Ga4Al2PBi5 (R3)

This crystal was built from Ga4Al2PAs5 (R3; itself made from GaAs by substitution) by replacing As by Sb, then replacing Sb by Bi.

The geometry is from r2SCAN (VASP, 450 eV cutoff) under symmetry constraints. Values from PBEsol (VASP) and the machine-learned potential PET-OMat-S follow a separate relaxation.

Computing times, on virtual CPUs of a shared Intel Xeon server
Method | k-points | One run
r2SCAN (VASP) | 6×6×6 | 3.7 min on 16 CPUs
PBEsol (VASP) | 6×6×6 | 2.6 min on 8 CPUs
HSE06 (VASP) | 3×3×3 | 18 min on 16 CPUs
PET-OMat-S | n/a | under 1 s on 1 CPU
One run is the wall time to compute the 12-atom cell from scratch, at fixed geometry with those k-points, plus any analysis of its bands, orbitals and charges, which differs between methods.

The formation energy's elemental references include orthorhombic P. The density of states is a broadened average over interpolated bands, and can be 20% or more from the value at the Fermi level itself.

Trigonal, R3 (No. 146, hexagonal axes), with a = 7.566 Å, c = 21.599 Å
Al 3a (0, 0, 0.1592), 3a (0, 0, 0.8394)
P 3a (0, 0, 0.6243)
Ga 9b (0.3236, 0.3613, 0.3301), 3a (0, 0, 0.5106)
Bi 9b (0.0001, 0.6561, 0.1243), 3a (0, 0, 0.2863), 3a (0, 0, 0.9650)

Property | Method and value
Formation energy (eV/atom) | r2SCAN gives −0.039, PBEsol gives 0.047, PET-OMat-S gives 0.029
Volume per atom (Å³) | r2SCAN gives 29.74, PBEsol gives 29.41, PET-OMat-S gives 31.23
Bulk modulus (GPa) | PET-OMat-S gives 39
Density of states within 0.4 eV of E_F (states/eV per atom) | r2SCAN gives 0.06, PBEsol gives 0.10

It has no band gap in r2SCAN, and the states at the Fermi level are mainly Bi p.

At 0 K, PET-OMat-S finds no imaginary vibration at the zone centre.